Relaxed structures: Ba3WS6

In Ba3WS6, every Ba atom was replaced by Mg, Eu or Pb. Each began in the structure of Ba3WS6, and the atoms and the lattice relaxed within its symmetry.

Mg3WS6 (Fm-3m), unstable to distortion according to a learned potential, relaxed in PBEsol (VASP):
{"group": "Fm-3m", "cell": {"a": 9.441}, "sites": [["Mg", "4b", 0, 0, 0.5], ["Mg", "8c", 0.25, 0.25, 0.25], ["S", "24e", 0, 0, 0.2463], ["W", "4a", 0, 0, 0]]}

Pb3WS6 (Fm-3m), unstable to distortion according to a learned potential, relaxed in r2SCAN (VASP):
{"group": "Fm-3m", "cell": {"a": 10.11}, "sites": [["Pb", "4b", 0, 0, 0.5], ["Pb", "8c", 0.25, 0.25, 0.25], ["S", "24e", 0, 0, 0.2323], ["W", "4a", 0, 0, 0]]}

Pb3WS6 (Fm-3m), unstable to distortion according to a learned potential, relaxed in PBEsol (VASP):
{"group": "Fm-3m", "cell": {"a": 9.993}, "sites": [["Pb", "4b", 0, 0, 0.5], ["Pb", "8c", 0.25, 0.25, 0.25], ["S", "24e", 0, 0, 0.2334], ["W", "4a", 0, 0, 0]]}

Pb3WS6 (Fm-3m), held on the lattice of Ba3WS6, relaxed in r2SCAN (VASP):
{"group": "Fm-3m", "cell": {"a": 10.513}, "sites": [["Pb", "4b", 0, 0, 0.5], ["Pb", "8c", 0.25, 0.25, 0.25], ["S", "24e", 0, 0, 0.2274], ["W", "4a", 0, 0, 0]]}

Pb3WS6 (Fm-3m), held on the lattice of Ba3WS6, relaxed in PBEsol (VASP):
{"group": "Fm-3m", "cell": {"a": 10.389}, "sites": [["Pb", "4b", 0, 0, 0.5], ["Pb", "8c", 0.25, 0.25, 0.25], ["S", "24e", 0, 0, 0.2285], ["W", "4a", 0, 0, 0]]}
